Relaxed structures: V3B2

In V3B2, one V atom in 18 (6-fold site) was replaced by Ag, In or Pb. All runs used one cell of 30 atoms, in which the atoms and the lattice relaxed.

Ag substituting for V (6-fold site) in V3B2 (P4/mbm), 1 in 18, relaxed in r2SCAN:
{"group": "Amm2", "cell": {"a": 9.128, "b": 8.096, "c": 8.074}, "sites": [["Ag", "2a", 0, 0, 0.6753], ["B", "2b", 0.5, 0, 0.1114], ["B", "2b", 0.5, 0, 0.8899], ["B", "4c", 0.1667, 0, 0.1123], ["B", "4c", 0.1757, 0, 0.8947], ["B", "4e", 0.5, 0.111, 0.5004], ["B", "8f", 0.1762, 0.1135, 0.4944], ["V", "2a", 0, 0, 0.3214], ["V", "4c", 0.3353, 0, 0.6791], ["V", "4c", 0.3361, 0, 0.3215], ["V", "4d", 0, 0.1793, 0.0005], ["V", "4e", 0.5, 0.2498, 0.2505], ["V", "8f", 0.1695, 0.2481, 0.2505], ["V", "8f", 0.3347, 0.1782, 0.0011]]}

Ag substituting for V (6-fold site) in V3B2 (P4/mbm), 1 in 18, relaxed in PBEsol:
{"group": "Amm2", "cell": {"a": 9.056, "b": 8.062, "c": 8.039}, "sites": [["Ag", "2a", 0, 0, 0.6748], ["B", "2b", 0.5, 0, 0.112], ["B", "2b", 0.5, 0, 0.8895], ["B", "4c", 0.1666, 0, 0.1127], ["B", "4c", 0.1749, 0, 0.894], ["B", "4e", 0.5, 0.1115, 0.5004], ["B", "8f", 0.176, 0.114, 0.4946], ["V", "2a", 0, 0, 0.3207], ["V", "4c", 0.3354, 0, 0.679], ["V", "4c", 0.3359, 0, 0.3216], ["V", "4d", 0, 0.1793, 0.0006], ["V", "4e", 0.5, 0.2499, 0.2505], ["V", "8f", 0.1694, 0.2479, 0.2506], ["V", "8f", 0.3347, 0.178, 0.0011]]}

Ag substituting for V (6-fold site) in V3B2 (P4/mbm), 1 in 18, relaxed in r2SCAN+SOC:
{"group": "Amm2", "cell": {"a": 9.128, "b": 8.097, "c": 8.072}, "sites": [["Ag", "2a", 0, 0, 0.6752], ["B", "2b", 0.5, 0, 0.1115], ["B", "2b", 0.5, 0, 0.8899], ["B", "4c", 0.1666, 0, 0.1123], ["B", "4c", 0.1756, 0, 0.8947], ["B", "4e", 0.5, 0.111, 0.5004], ["B", "8f", 0.1762, 0.1135, 0.4944], ["V", "2a", 0, 0, 0.3215], ["V", "4c", 0.3353, 0, 0.679], ["V", "4c", 0.3361, 0, 0.3216], ["V", "4d", 0, 0.1794, 0.0004], ["V", "4e", 0.5, 0.2498, 0.2505], ["V", "8f", 0.1695, 0.2481, 0.2505], ["V", "8f", 0.3347, 0.1782, 0.0011]]}

Ag substituting for V (6-fold site) in V3B2 (P4/mbm), 1 in 18, relaxed in HSE06:
{"group": "Amm2", "cell": {"a": 9.099, "b": 8.053, "c": 8.017}, "sites": [["Ag", "2a", 0, 0, 0.6751], ["B", "2b", 0.5, 0, 0.1118], ["B", "2b", 0.5, 0, 0.8894], ["B", "4c", 0.1667, 0, 0.1126], ["B", "4c", 0.1769, 0, 0.8945], ["B", "4e", 0.5, 0.1113, 0.5005], ["B", "8f", 0.1767, 0.1139, 0.4941], ["V", "2a", 0, 0, 0.323], ["V", "4c", 0.335, 0, 0.6789], ["V", "4c", 0.3368, 0, 0.3218], ["V", "4d", 0, 0.1791, 0.0003], ["V", "4e", 0.5, 0.2496, 0.2505], ["V", "8f", 0.1697, 0.248, 0.2504], ["V", "8f", 0.3347, 0.1782, 0.0012]]}

In substituting for V (6-fold site) in V3B2 (P4/mbm), 1 in 18, relaxed in r2SCAN:
{"group": "Amm2", "cell": {"a": 9.15, "b": 8.1, "c": 8.137}, "sites": [["B", "2b", 0.5, 0, 0.1116], ["B", "2b", 0.5, 0, 0.8909], ["B", "4c", 0.1677, 0, 0.1123], ["B", "4c", 0.1775, 0, 0.8975], ["B", "4e", 0.5, 0.1108, 0.5002], ["B", "8f", 0.1776, 0.1135, 0.4921], ["In", "2a", 0, 0, 0.6794], ["V", "2a", 0, 0, 0.3151], ["V", "4c", 0.3352, 0, 0.6789], ["V", "4c", 0.3365, 0, 0.321], ["V", "4d", 0, 0.1796, 0.0012], ["V", "4e", 0.5, 0.2497, 0.7505], ["V", "8f", 0.1708, 0.2472, 0.2515], ["V", "8f", 0.3358, 0.1782, 0.0013]]}

In substituting for V (6-fold site) in V3B2 (P4/mbm), 1 in 18, relaxed in PBEsol:
{"group": "Amm2", "cell": {"a": 9.079, "b": 8.065, "c": 8.103}, "sites": [["B", "2b", 0.5, 0, 0.112], ["B", "2b", 0.5, 0, 0.8904], ["B", "4c", 0.1678, 0, 0.113], ["B", "4c", 0.1772, 0, 0.8971], ["B", "4e", 0.5, 0.1112, 0.4999], ["B", "8f", 0.1776, 0.114, 0.492], ["In", "2a", 0, 0, 0.6789], ["V", "2a", 0, 0, 0.3156], ["V", "4c", 0.3354, 0, 0.6788], ["V", "4c", 0.3364, 0, 0.321], ["V", "4d", 0, 0.1794, 0.0016], ["V", "4e", 0.5, 0.2497, 0.7504], ["V", "8f", 0.171, 0.2473, 0.2514], ["V", "8f", 0.3359, 0.1781, 0.0014]]}

In substituting for V (6-fold site) in V3B2 (P4/mbm), 1 in 18, relaxed in r2SCAN+SOC:
{"group": "Amm2", "cell": {"a": 9.15, "b": 8.1, "c": 8.136}, "sites": [["B", "2b", 0.5, 0, 0.1116], ["B", "2b", 0.5, 0, 0.8909], ["B", "4c", 0.1676, 0, 0.1123], ["B", "4c", 0.1775, 0, 0.8975], ["B", "4e", 0.5, 0.1108, 0.5002], ["B", "8f", 0.1776, 0.1135, 0.4921], ["In", "2a", 0, 0, 0.6794], ["V", "2a", 0, 0, 0.3152], ["V", "4c", 0.3351, 0, 0.6789], ["V", "4c", 0.3365, 0, 0.321], ["V", "4d", 0, 0.1797, 0.0011], ["V", "4e", 0.5, 0.2497, 0.7505], ["V", "8f", 0.1708, 0.2472, 0.2515], ["V", "8f", 0.3358, 0.1782, 0.0013]]}

In substituting for V (6-fold site) in V3B2 (P4/mbm), 1 in 18, relaxed in HSE06:
{"group": "Amm2", "cell": {"a": 9.108, "b": 8.057, "c": 8.086}, "sites": [["B", "2b", 0.5, 0, 0.1122], ["B", "2b", 0.5, 0, 0.8907], ["B", "4c", 0.1672, 0, 0.1124], ["B", "4c", 0.1781, 0, 0.8972], ["B", "4e", 0.5, 0.1112, 0.5005], ["B", "8f", 0.1779, 0.1142, 0.4922], ["In", "2a", 0, 0, 0.6791], ["V", "2a", 0, 0, 0.3141], ["V", "4c", 0.3346, 0, 0.6789], ["V", "4c", 0.3367, 0, 0.3214], ["V", "4d", 0, 0.1797, 0.0006], ["V", "4e", 0.5, 0.2495, 0.7506], ["V", "8f", 0.1703, 0.2469, 0.2517], ["V", "8f", 0.3359, 0.1782, 0.0013]]}

Pb substituting for V (6-fold site) in V3B2 (P4/mbm), 1 in 18, relaxed in r2SCAN:
{"group": "Amm2", "cell": {"a": 9.188, "b": 8.101, "c": 8.185}, "sites": [["B", "2b", 0.5, 0, 0.1117], ["B", "2b", 0.5, 0, 0.891], ["B", "4c", 0.1682, 0, 0.1138], ["B", "4c", 0.1807, 0, 0.9013], ["B", "4e", 0.5, 0.1108, 0.4997], ["B", "8f", 0.1809, 0.1142, 0.4885], ["Pb", "2a", 0, 0, 0.681], ["V", "2a", 0, 0, 0.3137], ["V", "4c", 0.3367, 0, 0.6788], ["V", "4c", 0.3377, 0, 0.3202], ["V", "4d", 0, 0.1799, 0.0034], ["V", "4e", 0.5, 0.2495, 0.7505], ["V", "8f", 0.1717, 0.2479, 0.2515], ["V", "8f", 0.3366, 0.1781, 0.0019]]}

Pb substituting for V (6-fold site) in V3B2 (P4/mbm), 1 in 18, relaxed in PBEsol:
{"group": "Amm2", "cell": {"a": 9.121, "b": 8.062, "c": 8.153}, "sites": [["B", "2b", 0.5, 0, 0.1121], ["B", "2b", 0.5, 0, 0.8905], ["B", "4c", 0.1684, 0, 0.1146], ["B", "4c", 0.1803, 0, 0.9009], ["B", "4e", 0.5, 0.1114, 0.4995], ["B", "8f", 0.1808, 0.1148, 0.4883], ["Pb", "2a", 0, 0, 0.6805], ["V", "2a", 0, 0, 0.3144], ["V", "4c", 0.337, 0, 0.6786], ["V", "4c", 0.3376, 0, 0.3201], ["V", "4d", 0, 0.1793, 0.0038], ["V", "4e", 0.5, 0.2495, 0.7504], ["V", "8f", 0.172, 0.248, 0.2514], ["V", "8f", 0.3366, 0.1779, 0.002]]}

Pb substituting for V (6-fold site) in V3B2 (P4/mbm), 1 in 18, relaxed in r2SCAN+SOC:
{"group": "Amm2", "cell": {"a": 9.186, "b": 8.098, "c": 8.185}, "sites": [["B", "2b", 0.5, 0, 0.1116], ["B", "2b", 0.5, 0, 0.891], ["B", "4c", 0.1682, 0, 0.1139], ["B", "4c", 0.1807, 0, 0.9013], ["B", "4e", 0.5, 0.1109, 0.4997], ["B", "8f", 0.1808, 0.1142, 0.4884], ["Pb", "2a", 0, 0, 0.681], ["V", "2a", 0, 0, 0.3137], ["V", "4c", 0.3367, 0, 0.6788], ["V", "4c", 0.3377, 0, 0.3202], ["V", "4d", 0, 0.1799, 0.0036], ["V", "4e", 0.5, 0.2495, 0.7504], ["V", "8f", 0.1715, 0.2481, 0.2514], ["V", "8f", 0.3365, 0.1781, 0.0018]]}

Pb substituting for V (6-fold site) in V3B2 (P4/mbm), 1 in 18, relaxed in HSE06:
{"group": "Amm2", "cell": {"a": 9.138, "b": 8.063, "c": 8.127}, "sites": [["B", "2b", 0.5, 0, 0.1123], ["B", "2b", 0.5, 0, 0.891], ["B", "4c", 0.1676, 0, 0.1137], ["B", "4c", 0.1813, 0, 0.9008], ["B", "4e", 0.5, 0.1111, 0.5], ["B", "8f", 0.1809, 0.1149, 0.4889], ["Pb", "2a", 0, 0, 0.6806], ["V", "2a", 0, 0, 0.3126], ["V", "4c", 0.3356, 0, 0.6789], ["V", "4c", 0.3378, 0, 0.3206], ["V", "4d", 0, 0.1803, 0.0026], ["V", "4e", 0.5, 0.2492, 0.7506], ["V", "8f", 0.1711, 0.2474, 0.2517], ["V", "8f", 0.3366, 0.1782, 0.0017]]}
